Relaxed structures: La2YScO6

One point defect at a time was put into La2YScO6: O vacancy (site 3 of 6); O vacancy (site 6 of 6); La vacancy (site 2 of 2). The perfect cell has 30 atoms. Its lattice was held, and the atoms relaxed.

La2YScO6 (Pm), relaxed in r2SCAN:
{"group": "Pm", "cell": {"a": 6.083, "b": 3.961, "c": 6.241, "beta": 95.66}, "sites": [["La", "1a", 0.251, 0, 0.3223], ["La", "1b", 0.7568, 0.5, 0.1839], ["O", "1a", 0.3565, 0, 0.7058], ["O", "1a", 0.6628, 0, 0.3836], ["O", "1a", 0.956, 0, 0.9817], ["O", "1b", 0.0641, 0.5, 0.4709], ["O", "1b", 0.3653, 0.5, 0.1447], ["O", "1b", 0.6453, 0.5, 0.7936], ["Sc", "1a", 0.6983, 0, 0.7104], ["Y", "1b", 0.2438, 0.5, 0.8029]]}

A neutral O vacancy (site 3 of 6) in La2YScO6 (Pm), 30-atom cell, relaxed in r2SCAN:
29
Lattice="6.0768 -3.9606 -0.2832 -0.3255 3.9606 6.233 -6.4023 -3.9606 6.5161" pbc="T T T"
O 2.149 -1.957 0.811
La 1.411 0.011 1.975
O 3.919 -3.947 2.189
O 0.219 -1.999 2.938
Sc 3.964 -0.004 4.201
O 1.957 -3.934 4.297
O 1.902 -0.017 4.316
Sc -2.045 -3.974 4.508
Sc -2.053 0.017 4.507
O 3.707 -1.96 4.786
Y 1.272 -5.949 4.898
Y 1.234 1.997 4.932
O -2.408 -1.978 5.001
Y 1.174 -1.994 4.958
O -0.591 -3.903 6.137
O -0.606 -0.049 6.153
O 1.849 -1.99 7.04
O -4.232 -1.993 7.297
La -1.856 -1.977 7.419
La -1.898 -5.894 7.481
La -1.889 1.929 7.489
La 1.088 -3.976 8.162
La 1.099 0.004 8.169
O -2.526 -3.94 8.72
O -2.504 -0.032 8.719
O -0.075 -1.965 9.128
O -6.161 -1.977 9.429
O -4.427 -0.014 10.791
O -2.721 -2.003 11.319

A neutral O vacancy (site 3 of 6) in La2YScO6 (Pm), 30-atom cell, relaxed in PBEsol:
29
Lattice="5.9473 -3.8985 -0.2085 -0.2421 3.8985 6.2318 -6.1894 -3.8985 6.4403" pbc="T T T"
O 2.097 -1.926 0.854
La 1.375 0.008 2.029
O 3.876 -3.888 2.189
O 0.197 -1.974 3.008
Sc 3.985 -0.007 4.197
O 1.995 -3.871 4.286
O 1.937 -0.021 4.309
Sc -1.904 -3.909 4.442
Sc -1.897 0.017 4.432
O 3.704 -1.93 4.849
Y 1.286 -5.839 4.955
Y 1.209 -1.967 5.004
O -2.281 -1.942 4.997
Y 1.26 1.953 4.982
O -0.463 -3.853 6.096
O -0.478 -0.039 6.119
O 1.875 -1.964 7.086
O -4.085 -1.956 7.273
La -1.758 -5.8 7.41
La -1.73 -1.942 7.361
La -1.751 1.894 7.426
La 1.137 -3.909 8.238
La 1.162 0.002 8.224
O -2.366 -3.876 8.645
O -2.357 -0.032 8.658
O -0.014 -1.929 9.201
O -5.98 -1.946 9.434
O -4.197 -0.009 10.742
O -2.508 -1.976 11.294

A neutral O vacancy (site 6 of 6) in La2YScO6 (Pm), 30-atom cell, relaxed in r2SCAN:
29
Lattice="6.0768 -3.9606 -0.2832 -0.3255 3.9606 6.233 -6.4023 -3.9606 6.5161" pbc="T T T"
O 2.203 -2.016 0.768
La 1.461 -0.082 1.896
O 3.884 -3.94 2.189
O 0.243 -1.987 2.903
Sc 4.099 -0.074 4.189
O 1.957 0.004 4.219
O 1.931 -3.947 4.304
Sc -2.061 -3.951 4.517
Sc -2.021 0.06 4.514
O 3.587 -1.971 4.823
Y 1.238 -5.92 4.943
Y 1.22 -1.96 4.934
Y 1.316 1.946 4.94
O -2.443 -1.964 5.073
O 5.468 -0.025 5.902
O -0.587 -3.93 6.12
O -0.593 -0.011 6.167
O 1.822 -1.966 7.043
La -1.831 -5.973 7.404
O -4.339 -1.966 7.379
La -1.898 -1.965 7.458
La -1.87 2.001 7.457
La 1.089 -3.882 8.155
La 1.085 -0.002 8.194
O -2.492 -3.995 8.643
O -2.522 0.015 8.722
O -0.102 -1.972 9.166
O -4.464 -0.013 10.818
O -2.691 -2.001 11.253

A neutral O vacancy (site 6 of 6) in La2YScO6 (Pm), 30-atom cell, relaxed in PBEsol:
29
Lattice="5.9473 -3.8985 -0.2085 -0.2421 3.8985 6.2318 -6.1894 -3.8985 6.4403" pbc="T T T"
O 2.154 -1.98 0.825
La 1.431 -0.08 1.966
O 3.846 -3.875 2.203
O 0.219 -1.958 2.972
O 1.963 0.014 4.235
O 1.951 -3.889 4.31
Sc -1.924 -3.892 4.448
Sc -1.89 0.058 4.45
O 3.578 -1.937 4.877
Y 1.248 -5.837 4.991
Y 1.229 -1.93 4.987
Y 1.31 1.923 5.014
O -2.321 -1.939 5.058
O 5.484 -0.04 5.928
O -0.466 -3.861 6.089
O -0.468 0.001 6.132
O 1.856 -1.933 7.088
O -4.18 -1.94 7.347
La -1.689 -5.873 7.35
La -1.765 -1.938 7.395
La -1.733 1.965 7.396
La 1.145 -3.823 8.212
La 1.148 -0.001 8.256
O -2.323 -3.933 8.593
O -2.366 0.01 8.654
O -0.035 -1.941 9.228
Sc -2.095 -3.964 10.65
O -4.234 -0.019 10.735
O -2.487 -1.967 11.254

A neutral La vacancy (site 2 of 2) in La2YScO6 (Pm), 30-atom cell, spin-polarized, relaxed in r2SCAN:
29
Lattice="6.0768 -3.9606 -0.2832 -0.3255 3.9606 6.233 -6.4023 -3.9606 6.5161" pbc="T T T"
O 2.242 -1.974 0.826
La 1.503 -0.061 1.893
O 3.848 -4.029 2.026
O 0.21 -1.947 2.817
O -0.148 1.46 3.258
O 2.068 -0.175 4.168
Sc -1.688 0.218 4.316
O 2.356 -3.549 4.43
Sc -2.189 -4.047 4.462
O -2.046 -1.922 4.726
Y 0.707 -1.903 5.027
O 4.192 -1.703 5.049
Y 1.234 1.774 4.996
Y 1.757 -5.651 5.053
O -0.709 3.094 5.743
O -0.536 -3.747 5.854
O -0.204 0.09 5.86
O 0.721 -5.872 6.96
O 1.644 -2.013 7.047
La -1.779 -5.948 7.477
La -2.068 1.748 7.682
La 1.108 0.036 8.212
La 0.756 -3.692 8.357
O -2.355 -4.021 8.631
O -2.952 -0.055 8.773
O 0.215 -1.745 9.536
Sc -2.365 -3.847 10.569
O -4.501 0.039 11.097
O -2.688 -2.044 11.334

A neutral La vacancy (site 2 of 2) in La2YScO6 (Pm), 30-atom cell, spin-polarized, relaxed in PBEsol:
29
Lattice="5.9473 -3.8985 -0.2085 -0.2421 3.8985 6.2318 -6.1894 -3.8985 6.4403" pbc="T T T"
O 2.195 -1.945 0.858
La 1.495 -0.055 1.958
O 3.821 -3.964 2.054
O 0.218 -1.906 2.863
O -0.09 1.501 3.262
O 2.065 -0.179 4.197
Sc -1.589 0.231 4.265
Sc -2.037 -3.977 4.434
O 2.34 -3.481 4.404
O -1.94 -1.873 4.733
Y 1.28 1.757 5.031
Y 1.739 -5.547 5.056
Y 0.713 -1.895 5.082
O 4.137 -1.67 5.092
O 5.307 -0.846 5.51
O -0.408 -3.773 5.858
O -0.162 0.111 5.893
O 0.822 -5.801 6.996
O 1.706 -1.996 7.079
La -1.638 -5.839 7.413
La -1.895 1.702 7.618
La 1.186 0.031 8.244
La 0.86 -3.673 8.402
O -2.218 -3.945 8.574
O -2.748 -0.063 8.749
O 0.265 -1.737 9.55
Sc -2.166 -3.785 10.511
O -4.272 0.052 11.031
O -2.504 -2.015 11.312
